Relaxed structures: HgZn5S5Te

In HgZn5S5Te, one Zn atom in 15 (site 5 of 5) was replaced by Li, Ga or Cd. All runs used one cell of 36 atoms, in which the atoms and the lattice relaxed.

HgZn5S5Te (P3m1), relaxed in r2SCAN (GPAW):
{"group": "P3m1", "cell": {"a": 3.908, "c": 19.703}, "sites": [["Hg", "1a", 0, 0, 0.9774], ["S", "1a", 0, 0, 0.3843], ["S", "1a", 0, 0, 0.8503], ["S", "1b", "1/3", "2/3", 0.6954], ["S", "1c", "2/3", "1/3", 0.2289], ["S", "1c", "2/3", "1/3", 0.5401], ["Te", "1b", "1/3", "2/3", 0.0585], ["Zn", "1a", 0, 0, 0.5029], ["Zn", "1b", "1/3", "2/3", 0.1924], ["Zn", "1b", "1/3", "2/3", 0.8137], ["Zn", "1c", "2/3", "1/3", 0.3475], ["Zn", "1c", "2/3", "1/3", 0.6584]]}

Li substituting for Zn (site 5 of 5) in HgZn5S5Te (P3m1), 1 in 15, relaxed in PBE (VASP):
{"group": "P31m", "cell": {"a": 6.815, "c": 20.082}, "sites": [["Hg", "1a", 0, 0, 0.0261], ["Hg", "2b", "1/3", "2/3", 0.0267], ["Li", "1a", 0, 0, 0.4963], ["S", "1a", 0, 0, 0.1496], ["S", "1a", 0, 0, 0.6182], ["S", "2b", "1/3", "2/3", 0.1502], ["S", "2b", "1/3", "2/3", 0.6149], ["S", "3c", 0, 0.3318, 0.3048], ["S", "3c", 0, 0.6611, 0.4602], ["S", "3c", 0, 0.6655, 0.771], ["Te", "3c", 0, 0.334, 0.9422], ["Zn", "2b", "1/3", "2/3", 0.4922], ["Zn", "3c", 0, 0.3324, 0.8019], ["Zn", "3c", 0, 0.3326, 0.1905], ["Zn", "3c", 0, 0.6646, 0.3462], ["Zn", "3c", 0, 0.6689, 0.647]]}

Ga substituting for Zn (site 5 of 5) in HgZn5S5Te (P3m1), 1 in 15, spin-polarized, relaxed in PBE (VASP):
{"group": "P31m", "cell": {"a": 6.899, "c": 19.96}, "sites": [["Ga", "1a", 0, 0, 0.4944], ["Hg", "1a", 0, 0, 0.0215], ["Hg", "2b", "1/3", "2/3", 0.0227], ["S", "1a", 0, 0, 0.1481], ["S", "1a", 0, 0, 0.6198], ["S", "2b", "1/3", "2/3", 0.1492], ["S", "2b", "1/3", "2/3", 0.6166], ["S", "3c", 0, 0.3308, 0.3035], ["S", "3c", 0, 0.6462, 0.4582], ["S", "3c", 0, 0.666, 0.7725], ["Te", "3c", 0, 0.3345, 0.9428], ["Zn", "2b", "1/3", "2/3", 0.4976], ["Zn", "3c", 0, 0.3321, 0.1853], ["Zn", "3c", 0, 0.3329, 0.8082], ["Zn", "3c", 0, 0.6634, 0.3402], ["Zn", "3c", 0, 0.6647, 0.6538]]}

Cd substituting for Zn (site 5 of 5) in HgZn5S5Te (P3m1), 1 in 15, relaxed in PBE (VASP):
{"group": "P31m", "cell": {"a": 6.896, "c": 20.0}, "sites": [["Cd", "1a", 0, 0, 0.4963], ["Hg", "1a", 0, 0, 0.0215], ["Hg", "2b", "1/3", "2/3", 0.0224], ["S", "1a", 0, 0, 0.1478], ["S", "1a", 0, 0, 0.6235], ["S", "2b", "1/3", "2/3", 0.1487], ["S", "2b", "1/3", "2/3", 0.6163], ["S", "3c", 0, 0.3305, 0.3026], ["S", "3c", 0, 0.6463, 0.4569], ["S", "3c", 0, 0.6651, 0.7733], ["Te", "3c", 0, 0.334, 0.9432], ["Zn", "2b", "1/3", "2/3", 0.4974], ["Zn", "3c", 0, 0.3323, 0.1847], ["Zn", "3c", 0, 0.3324, 0.8092], ["Zn", "3c", 0, 0.6629, 0.3391], ["Zn", "3c", 0, 0.664, 0.6548]]}

Cd substituting for Zn (site 5 of 5) in HgZn5S5Te (P3m1), 1 in 15, relaxed in r2SCAN (GPAW):
{"group": "P31m", "cell": {"a": 6.808, "c": 19.77}, "sites": [["Cd", "1a", 0, 0, 0.4959], ["Hg", "1a", 0, 0, 0.0217], ["Hg", "2b", "1/3", "2/3", 0.0225], ["S", "1a", 0, 0, 0.1484], ["S", "1a", 0, 0, 0.6235], ["S", "2b", "1/3", "2/3", 0.1493], ["S", "2b", "1/3", "2/3", 0.6163], ["S", "3c", 0, 0.3303, 0.3029], ["S", "3c", 0, 0.6452, 0.4569], ["S", "3c", 0, 0.665, 0.773], ["Te", "3c", 0, 0.334, 0.9424], ["Zn", "2b", "1/3", "2/3", 0.4976], ["Zn", "3c", 0, 0.3323, 0.185], ["Zn", "3c", 0, 0.3324, 0.8088], ["Zn", "3c", 0, 0.6627, 0.3392], ["Zn", "3c", 0, 0.664, 0.6547]]}
